Relaxed structures: ScZrSi

Films of ScZrSi with (100) faces were cut to different thicknesses. Each has the bulk's composition, and bare surfaces. Indices refer to the conventional cell of the ordered crystal (P4/nmm). The in-plane lattice was held at the bulk's, and all atoms relaxed.

ScZrSi (P4/nmm), relaxed in r2SCAN+rVV10:
{"group": "P4/nmm", "origin": 2, "cell": {"a": 4.047, "c": 7.452}, "sites": [["Sc", "2c", 0.25, 0.25, 0.6494], ["Si", "2c", 0.25, 0.25, 0.2735], ["Zr", "2a", 0.25, 0.75, 0]]}

The (100) surface of ScZrSi (P4/nmm), 4.0 Å film, relaxed in r2SCAN:
6
Lattice="4.0595 0 0 0 7.4636 0 0 0 14.9999" pbc="T T F"
Zr 0 7.267 6.435
Sc 2.03 2.711 6.634
Si 2.03 5.499 6.861
Si 0 1.965 8.139
Sc 0 4.753 8.366
Zr 2.03 0.197 8.565

The (100) surface of ScZrSi (P4/nmm), 4.0 Å film, relaxed in PBEsol:
6
Lattice="3.9998 0 0 0 7.4238 0 0 0 14.9999" pbc="T T F"
Zr 0 7.271 6.433
Sc 2 2.694 6.629
Si 2 5.475 6.847
Si 0 1.949 8.153
Sc 0 4.73 8.371
Zr 2 0.153 8.567

The (100) surface of ScZrSi (P4/nmm), 4.0 Å film, relaxed in r2SCAN+rVV10:
6
Lattice="4.0468 0 0 0 7.4522 0 0 0 14.9999" pbc="T T F"
Zr 0 7.269 6.429
Sc 2.023 2.705 6.625
Si 2.023 5.49 6.86
Si 0 1.962 8.14
Sc 0 4.748 8.375
Zr 2.023 0.183 8.571

The (100) surface of ScZrSi (P4/nmm), 8.0 Å film, relaxed in r2SCAN:
12
Lattice="4.0595 0 0 0 7.4636 0 0 0 18.9996" pbc="T T F"
Zr 0 7.215 6.349
Sc 2.03 2.652 6.715
Si 2.03 5.388 6.699
Si 0 1.946 8.366
Zr 2.03 7.46 8.46
Sc 0 4.834 8.589
Sc 2.03 2.63 10.411
Zr 0 0.004 10.539
Si 2.03 5.518 10.634
Si 0 2.076 12.301
Sc 0 4.812 12.284
Zr 2.03 0.249 12.651

The (100) surface of ScZrSi (P4/nmm), 8.0 Å film, relaxed in PBEsol:
12
Lattice="3.9998 0 0 0 7.4238 0 0 0 18.9996" pbc="T T F"
Zr 0 7.196 6.394
Sc 2 2.641 6.735
Si 2 5.362 6.746
Si 0 1.94 8.389
Zr 2 0.006 8.48
Sc 0 4.794 8.612
Sc 2 2.63 10.388
Zr 0 7.417 10.52
Si 2 5.483 10.61
Si 0 2.061 12.254
Sc 0 4.782 12.264
Zr 2 0.228 12.605

The (100) surface of ScZrSi (P4/nmm), 8.0 Å film, relaxed in r2SCAN+rVV10:
12
Lattice="4.0468 0 0 0 7.4522 0 0 0 18.9996" pbc="T T F"
Zr 0 7.207 6.35
Sc 2.023 2.645 6.709
Si 2.023 5.377 6.704
Si 0 1.946 8.37
Zr 2.023 7.447 8.463
Sc 0 4.825 8.593
Sc 2.023 2.627 10.407
Zr 0 0.005 10.537
Si 2.023 5.506 10.63
Si 0 2.076 12.296
Sc 0 4.808 12.29
Zr 2.023 0.245 12.65

The (100) surface of ScZrSi (P4/nmm), 12.0 Å film, relaxed in r2SCAN:
18
Lattice="4.0595 0 0 0 7.4636 0 0 0 22.9993" pbc="T T F"
Zr 0 7.176 6.323
Si 2.03 5.37 6.643
Sc 2.03 2.641 6.703
Si 0 1.93 8.363
Zr 2.03 7.44 8.442
Sc 0 4.798 8.536
Sc 2.03 2.589 10.452
Si 2.03 5.419 10.54
Zr 0 7.441 10.499
Zr 2.03 0.023 12.5
Si 0 2.045 12.459
Sc 0 4.875 12.547
Sc 2.03 2.665 14.463
Zr 0 0.023 14.558
Si 2.03 5.534 14.637
Sc 0 4.823 16.296
Si 0 2.094 16.357
Zr 2.03 0.288 16.677

The (100) surface of ScZrSi (P4/nmm), 12.0 Å film, relaxed in PBEsol:
18
Lattice="3.9998 0 0 0 7.4238 0 0 0 22.9993" pbc="T T F"
Zr 0 7.157 6.405
Si 2 5.341 6.724
Sc 2 2.626 6.753
Si 0 1.921 8.416
Zr 2 7.408 8.492
Sc 0 4.757 8.586
Sc 2 2.586 10.455
Zr 0 7.389 10.512
Si 2 5.386 10.561
Si 0 2.038 12.438
Zr 2 0.035 12.488
Sc 0 4.838 12.544
Sc 2 2.667 14.414
Zr 0 0.016 14.507
Si 2 5.503 14.584
Sc 0 4.798 16.247
Si 0 2.083 16.276
Zr 2 0.267 16.594

The (100) surface of ScZrSi (P4/nmm), 12.0 Å film, relaxed in r2SCAN+rVV10:
18
Lattice="4.0468 0 0 0 7.4522 0 0 0 22.9993" pbc="T T F"
Zr 0 7.172 6.33
Sc 2.023 2.633 6.7
Si 2.023 5.36 6.652
Si 0 1.93 8.372
Zr 2.023 7.428 8.449
Sc 0 4.79 8.544
Sc 2.023 2.587 10.453
Si 2.023 5.407 10.543
Zr 0 7.429 10.501
Zr 2.023 0.023 12.498
Si 0 2.045 12.456
Sc 0 4.866 12.546
Zr 0 0.024 14.55
Sc 2.023 2.663 14.455
Si 2.023 5.522 14.628
Si 0 2.092 16.347
Sc 0 4.819 16.3
Zr 2.023 0.281 16.67

The (100) surface of ScZrSi (P4/nmm), 16.0 Å film, relaxed in r2SCAN:
24
Lattice="4.0595 0 0 0 7.4636 0 0 0 26.999" pbc="T T F"
Zr 0 7.165 6.3
Si 2.03 5.355 6.615
Sc 2.03 2.625 6.681
Si 0 1.917 8.34
Zr 2.03 7.428 8.416
Sc 0 4.785 8.505
Sc 2.03 2.571 10.431
Si 2.03 5.409 10.502
Zr 0 7.434 10.482
Zr 2.03 0.003 12.493
Si 0 2.034 12.453
Sc 0 4.835 12.503
Sc 2.03 2.629 14.496
Si 2.03 5.43 14.546
Zr 0 7.461 14.506
Zr 2.03 0.03 16.517
Si 0 2.054 16.497
Sc 0 4.893 16.568
Sc 2.03 2.678 18.494
Zr 0 0.036 18.583
Si 2.03 5.546 18.659
Sc 0 4.839 20.318
Si 0 2.109 20.384
Zr 2.03 0.299 20.699

The (100) surface of ScZrSi (P4/nmm), 16.0 Å film, relaxed in PBEsol:
24
Lattice="3.9998 0 0 0 7.4238 0 0 0 26.999" pbc="T T F"
Zr 0 7.155 6.408
Si 2 5.331 6.72
Sc 2 2.613 6.757
Si 0 1.909 8.421
Zr 2 7.396 8.496
Sc 0 4.746 8.579
Sc 2 2.566 10.464
Si 2 5.375 10.547
Zr 0 7.384 10.525
Zr 2 0.005 12.508
Si 0 2.023 12.464
Sc 0 4.798 12.521
Sc 2 2.626 14.478
Si 2 5.401 14.535
Zr 0 7.418 14.491
Zr 2 0.04 16.474
Si 0 2.049 16.452
Sc 0 4.857 16.535
Sc 2 2.678 18.42
Zr 0 0.028 18.503
Si 2 5.515 18.578
Sc 0 4.811 20.242
Si 0 2.093 20.279
Zr 2 0.269 20.591

The (100) surface of ScZrSi (P4/nmm), 16.0 Å film, relaxed in r2SCAN+rVV10:
24
Lattice="4.0468 0 0 0 7.4522 0 0 0 26.999" pbc="T T F"
Zr 0 7.161 6.313
Si 2.023 5.346 6.632
Sc 2.023 2.618 6.685
Si 0 1.917 8.356
Zr 2.023 7.417 8.431
Sc 0 4.777 8.519
Sc 2.023 2.568 10.438
Si 2.023 5.398 10.511
Zr 0 7.421 10.492
Zr 2.023 0.004 12.496
Si 0 2.033 12.455
Sc 0 4.826 12.508
Sc 2.023 2.626 14.491
Si 2.023 5.419 14.544
Zr 0 7.448 14.503
Zr 2.023 0.031 16.507
Si 0 2.055 16.488
Sc 0 4.884 16.561
Sc 2.023 2.675 18.48
Zr 0 0.036 18.568
Si 2.023 5.535 18.643
Sc 0 4.834 20.314
Si 0 2.106 20.367
Zr 2.023 0.292 20.686
